Relaxed structures: BaPbSn2O6

Superlattices of BaPbSn2O6 and BaPbHf2O6 were built with (001) interfaces. Each has n planes of Sn and then n of Hf, and n was varied. Each stands free: its atoms and lattice relaxed, so the two kinds of layer share one in-plane lattice. The two pure crystals are given unstrained, in the same structure.

BaPbHfSnO6 (P4mm), 1 + 1 superlattice, unstable to distortion according to a learned potential, relaxed in PBEsol (VASP):
{"group": "P4mm", "cell": {"a": 4.125, "c": 8.195}, "sites": [["Ba", "1b", 0.5, 0.5, 0.5094], ["Hf", "1a", 0, 0, 0.7561], ["O", "1a", 0, 0, 0.002], ["O", "1a", 0, 0, 0.4978], ["O", "2c", 0, 0.5, 0.2392], ["O", "2c", 0, 0.5, 0.7437], ["Pb", "1b", 0.5, 0.5, 0.0184], ["Sn", "1a", 0, 0, 0.2504]]}

BaPbHfSnO6 (P4/mmm), 2 + 2 superlattice, unstable to distortion according to a learned potential, relaxed in PBEsol (VASP):
{"group": "P4/mmm", "cell": {"a": 4.121, "c": 16.397}, "sites": [["Ba", "2h", 0.5, 0.5, 0.248], ["Hf", "2g", 0, 0, 0.3757], ["O", "1a", 0, 0, 0], ["O", "1b", 0, 0, 0.5], ["O", "2g", 0, 0, 0.249], ["O", "4i", 0, 0.5, 0.1238], ["O", "4i", 0, 0.5, 0.3752], ["Pb", "1c", 0.5, 0.5, 0], ["Pb", "1d", 0.5, 0.5, 0.5], ["Sn", "2g", 0, 0, 0.1235]]}
